Relaxed structures: GaAlSb2

Biaxial strain was applied to GaAlSb2 in the (001) plane. Positive strain is tensile. Indices refer to the conventional cell of the ordered crystal (Cm). On the hexagonal axes of the simpler crystal in which Al and Ga aren't told apart, (001) is of the type {10-11}. The atoms and the rest of the lattice relaxed, so that the only stress is the imposed one.

GaAlSb2 (Cm), relaxed in LDA (VASP):
{"group": "Cm", "cell": {"a": 15.992, "b": 4.3, "c": 10.263, "beta": 105.92}, "sites": [["Al", "2a", 0.0559, 0.5, 0.1108], ["Al", "2a", 0.1111, 0.5, 0.722], ["Al", "2a", 0.4435, 0.5, 0.3891], ["Ga", "2a", 0.2224, 0, 0.4448], ["Ga", "2a", 0.2783, 0, 0.056], ["Ga", "2a", 0.3876, 0.5, 0.7785], ["Sb", "2a", 0.0981, 0, 0.5682], ["Sb", "2a", 0.1546, 0, 0.1808], ["Sb", "2a", 0.2646, 0.5, 0.9045], ["Sb", "2a", 0.3186, 0.5, 0.5151], ["Sb", "2a", 0.4304, 0, 0.2354], ["Sb", "2a", 0.4847, 0, 0.8451]]}

GaAlSb2 (Cm), +0.8% biaxial strain in the (001) plane, relaxed in LDA (VASP):
{"group": "Cm", "cell": {"a": 16.12, "b": 4.335, "c": 10.201, "beta": 106.02}, "sites": [["Al", "2a", 0.056, 0.5, 0.1112], ["Al", "2a", 0.1113, 0.5, 0.7226], ["Al", "2a", 0.4437, 0.5, 0.3896], ["Ga", "2a", 0.2224, 0, 0.4451], ["Ga", "2a", 0.2785, 0, 0.0563], ["Ga", "2a", 0.3877, 0.5, 0.7786], ["Sb", "2a", 0.0984, 0, 0.5688], ["Sb", "2a", 0.154, 0, 0.1795], ["Sb", "2a", 0.2649, 0.5, 0.9049], ["Sb", "2a", 0.318, 0.5, 0.5138], ["Sb", "2a", 0.4307, 0, 0.236], ["Sb", "2a", 0.4841, 0, 0.844]]}

GaAlSb2 (Cm), +1.6% biaxial strain in the (001) plane, relaxed in LDA (VASP):
{"group": "Cm", "cell": {"a": 16.248, "b": 4.369, "c": 10.14, "beta": 106.12}, "sites": [["Al", "2a", 0.0561, 0.5, 0.1115], ["Al", "2a", 0.1114, 0.5, 0.7231], ["Al", "2a", 0.444, 0.5, 0.3902], ["Ga", "2a", 0.2225, 0, 0.4453], ["Ga", "2a", 0.2788, 0, 0.0567], ["Ga", "2a", 0.3879, 0.5, 0.7788], ["Sb", "2a", 0.0987, 0, 0.5695], ["Sb", "2a", 0.1534, 0, 0.1782], ["Sb", "2a", 0.2652, 0.5, 0.9052], ["Sb", "2a", 0.3174, 0.5, 0.5124], ["Sb", "2a", 0.4309, 0, 0.2366], ["Sb", "2a", 0.4835, 0, 0.8428]]}

GaAlSb2 (Cm), +2.4% biaxial strain in the (001) plane, relaxed in LDA (VASP):
{"group": "Cm", "cell": {"a": 16.376, "b": 4.404, "c": 10.08, "beta": 106.22}, "sites": [["Al", "2a", 0.0563, 0.5, 0.1119], ["Al", "2a", 0.1115, 0.5, 0.7235], ["Al", "2a", 0.4441, 0.5, 0.3906], ["Ga", "2a", 0.2226, 0, 0.4457], ["Ga", "2a", 0.2789, 0, 0.0571], ["Ga", "2a", 0.3881, 0.5, 0.7791], ["Sb", "2a", 0.0989, 0, 0.5701], ["Sb", "2a", 0.1529, 0, 0.1769], ["Sb", "2a", 0.2654, 0.5, 0.9056], ["Sb", "2a", 0.3169, 0.5, 0.5111], ["Sb", "2a", 0.4312, 0, 0.2371], ["Sb", "2a", 0.483, 0, 0.8416]]}

GaAlSb2 (Cm), +2.4% biaxial strain in the (001) plane, other dimensions held, relaxed in LDA (VASP):
{"group": "Cm", "cell": {"a": 16.376, "b": 4.404, "c": 10.281, "beta": 106.28}, "sites": [["Al", "2a", 0.056, 0.5, 0.1115], ["Al", "2a", 0.1113, 0.5, 0.7227], ["Al", "2a", 0.4438, 0.5, 0.3898], ["Ga", "2a", 0.2224, 0, 0.4452], ["Ga", "2a", 0.2785, 0, 0.0564], ["Ga", "2a", 0.3879, 0.5, 0.7787], ["Sb", "2a", 0.0986, 0, 0.5693], ["Sb", "2a", 0.1536, 0, 0.1787], ["Sb", "2a", 0.2651, 0.5, 0.905], ["Sb", "2a", 0.3177, 0.5, 0.513], ["Sb", "2a", 0.4308, 0, 0.2365], ["Sb", "2a", 0.4839, 0, 0.8434]]}
